Relaxed structures: Fe8Co7Ni

Biaxial strain was applied to Fe8Co7Ni in the (001) plane. Positive strain is tensile. The atoms and the rest of the lattice relaxed, so that the only stress is the imposed one.

Fe8Co7Ni (P4/mmm), -2% biaxial strain in the (001) plane, spin-polarized, relaxed in PBE (VASP):
{"group": "P4/mmm", "cell": {"a": 2.791, "c": 23.406}, "sites": [["Co", "1d", 0.5, 0.5, 0.5], ["Co", "2h", 0.5, 0.5, 0.1272], ["Co", "2h", 0.5, 0.5, 0.2513], ["Co", "2h", 0.5, 0.5, 0.3757], ["Fe", "2g", 0, 0, 0.0648], ["Fe", "2g", 0, 0, 0.1891], ["Fe", "2g", 0, 0, 0.3135], ["Fe", "2g", 0, 0, 0.4378], ["Ni", "1c", 0.5, 0.5, 0]]}

Fe8Co7Ni (P4/mmm), -3% biaxial strain in the (001) plane, spin-polarized, relaxed in PBE (VASP):
{"group": "P4/mmm", "cell": {"a": 2.762, "c": 23.8}, "sites": [["Co", "1d", 0.5, 0.5, 0.5], ["Co", "2h", 0.5, 0.5, 0.129], ["Co", "2h", 0.5, 0.5, 0.2523], ["Co", "2h", 0.5, 0.5, 0.3762], ["Fe", "2g", 0, 0, 0.0659], ["Fe", "2g", 0, 0, 0.1902], ["Fe", "2g", 0, 0, 0.3142], ["Fe", "2g", 0, 0, 0.438], ["Ni", "1c", 0.5, 0.5, 0]]}

Fe8Co7Ni (P4/mmm), -3% biaxial strain in the (001) plane, other dimensions held, spin-polarized, relaxed in PBE (VASP):
{"group": "P4/mmm", "cell": {"a": 2.762, "c": 22.73}, "sites": [["Co", "1d", 0.5, 0.5, 0.5], ["Co", "2h", 0.5, 0.5, 0.1257], ["Co", "2h", 0.5, 0.5, 0.2505], ["Co", "2h", 0.5, 0.5, 0.3752], ["Fe", "2g", 0, 0, 0.0637], ["Fe", "2g", 0, 0, 0.1881], ["Fe", "2g", 0, 0, 0.3128], ["Fe", "2g", 0, 0, 0.4376], ["Ni", "1c", 0.5, 0.5, 0]]}
